Computed properties of TaMo3S8 (Imm2)

The starting structure is that of MoS2 (P6_3/mmc), with 1/4 of the Mo replaced by Ta in one ordered arrangement.

VASP relaxed the cell in PBE+D3(BJ), with PBE PAW potentials (S, Mo_sv, Ta_pv), a 450 eV cutoff, Gaussian smearing of 0.1 eV.

Computing times, on virtual CPUs of a shared server
Method | k-points | One run
PBE+D3(BJ) (VASP) | 9×9×9 | 3.5 min on 6 CPUs
One run is the wall time to compute the 12-atom cell from scratch, at fixed geometry with those k-points, plus any analysis of its bands, orbitals and charges, which differs between methods.

The density of states is a broadened average over interpolated bands, and can be 20% or more from the value at the Fermi level itself. The orbitals' densities at the program's own Fermi level add up to more than the PBE+D3(BJ) density of states. Two such values in three are over 10% too low, and some by half. The formation energy's elemental references include the S8 molecule.

The crystal is orthorhombic (Imm2). Its primitive cell in extended XYZ format, in Å:
12
Lattice="-3.1913 0 0 0 0 -5.5296 1.5957 -11.9454 -2.7648" pbc="T T T"
S -1.596 -7.52 -4.606
S 0 -10.362 -3.667
S -1.596 -4.424 -4.608
S -1.596 -1.583 -0.902
S 0 -7.522 -1.843
S -1.596 -10.384 -6.476
S 0 -4.425 -1.841
S 0 -1.561 -3.712
Mo 0 -5.972 -3.685
Mo -1.596 0 -4.613
Mo -1.596 -5.974 -6.45
Ta 0 0 -1.835

Property | PBE+D3(BJ)
Formation energy (eV/atom) | −1.039
Density of states within 0.4 eV of E_F (states/eV per atom) | 0.23